Relaxed structures: Sn2ZrF8

Biaxial strain was applied to Sn2ZrF8 in the (001) plane. Positive strain is tensile. Indices refer to the conventional cell of the ordered crystal (C2/m). The atoms and the rest of the lattice relaxed, so that the only stress is the imposed one.

Sn2ZrF8 (C2/m), -2.4% biaxial strain in the (001) plane, relaxed in rVV10:
{"group": "C2/m", "cell": {"a": 10.126, "b": 7.516, "c": 5.13, "beta": 107.29}, "sites": [["F", "4i", 0.0933, 0.5, 0.8678], ["F", "4i", 0.1251, 0, 0.7566], ["F", "8j", 0.1239, 0.1888, 0.2364], ["Sn", "4i", 0.1488, 0.5, 0.3151], ["Zr", "2a", 0, 0, 0]]}

Sn2ZrF8 (C2/m), -1.2% biaxial strain in the (001) plane, relaxed in rVV10:
{"group": "C2/m", "cell": {"a": 10.249, "b": 7.609, "c": 5.053, "beta": 107.84}, "sites": [["F", "4i", 0.0896, 0.5, 0.8585], ["F", "4i", 0.1266, 0, 0.7615], ["F", "8j", 0.1212, 0.1889, 0.2416], ["Sn", "4i", 0.1503, 0.5, 0.3167], ["Zr", "2a", 0, 0, 0]]}

Sn2ZrF8 (C2/m), +1.2% biaxial strain in the (001) plane, relaxed in rVV10:
{"group": "C2/m", "cell": {"a": 10.498, "b": 7.793, "c": 4.906, "beta": 108.82}, "sites": [["F", "4i", 0.0824, 0.5, 0.8417], ["F", "4i", 0.1297, 0, 0.7719], ["F", "8j", 0.1162, 0.189, 0.2512], ["Sn", "4i", 0.1522, 0.5, 0.3204], ["Zr", "2a", 0, 0, 0]]}

Sn2ZrF8 (C2/m), +2.4% biaxial strain in the (001) plane, relaxed in rVV10:
{"group": "C2/m", "cell": {"a": 10.623, "b": 7.886, "c": 4.842, "beta": 109.31}, "sites": [["F", "4i", 0.0793, 0.5, 0.835], ["F", "4i", 0.131, 0, 0.7775], ["F", "8j", 0.1142, 0.1889, 0.2554], ["Sn", "4i", 0.1529, 0.5, 0.3225], ["Zr", "2a", 0, 0, 0]]}

Sn2ZrF8 (C2/m), +2.4% biaxial strain in the (001) plane, other dimensions held, relaxed in rVV10:
{"group": "C2/m", "cell": {"a": 10.624, "b": 7.886, "c": 4.988, "beta": 108.74}, "sites": [["F", "4i", 0.0804, 0.5, 0.843], ["F", "4i", 0.1322, 0, 0.7834], ["F", "8j", 0.1126, 0.1883, 0.2498], ["Sn", "4i", 0.1514, 0.5, 0.3098], ["Zr", "2a", 0, 0, 0]]}
